Relaxed structures: TaMoS2Te2

In TaMoS2Te2, one Te atom in 8 was replaced by Br or I. All runs used one cell of 24 atoms, in which the atoms and the lattice relaxed.

Br substituting for Te in TaMoS2Te2 (P-6m2), 1 in 8, relaxed in PBE+D3(BJ) (VASP):
{"group": "P3m1", "cell": {"a": 6.625, "c": 13.166}, "sites": [["Br", "1a", 0, 0, 0.372], ["Mo", "1a", 0, 0, 0.9987], ["Mo", "3d", 0.5001, 0.0002, 0.9992], ["S", "1b", "1/3", "2/3", 0.1139], ["S", "1b", "1/3", "2/3", 0.8844], ["S", "3d", 0.3322, 0.1661, 0.114], ["S", "3d", 0.3335, 0.1668, 0.8841], ["Ta", "1b", "1/3", "2/3", 0.5006], ["Ta", "3d", 0.3509, 0.1754, 0.5], ["Te", "1a", 0, 0, 0.6477], ["Te", "3d", 0.0014, 0.5007, 0.654], ["Te", "3d", 0.5005, 0.0011, 0.343]]}

I substituting for Te in TaMoS2Te2 (P-6m2), 1 in 8, relaxed in PBE+D3(BJ) (VASP):
{"group": "P3m1", "cell": {"a": 6.664, "c": 13.132}, "sites": [["I", "1a", 0, 0, 0.3557], ["Mo", "1a", 0, 0, 0.9997], ["Mo", "3d", 0.5, 0, 0.9999], ["S", "1b", "1/3", "2/3", 0.1145], ["S", "1b", "1/3", "2/3", 0.8851], ["S", "3d", 0.3329, 0.1664, 0.1145], ["S", "3d", 0.3333, 0.1666, 0.885], ["Ta", "1b", "1/3", "2/3", 0.5014], ["Ta", "3d", 0.3527, 0.1764, 0.5001], ["Te", "1a", 0, 0, 0.647], ["Te", "3d", 0.0015, 0.5007, 0.6548], ["Te", "3d", 0.5002, 0.0004, 0.3447]]}
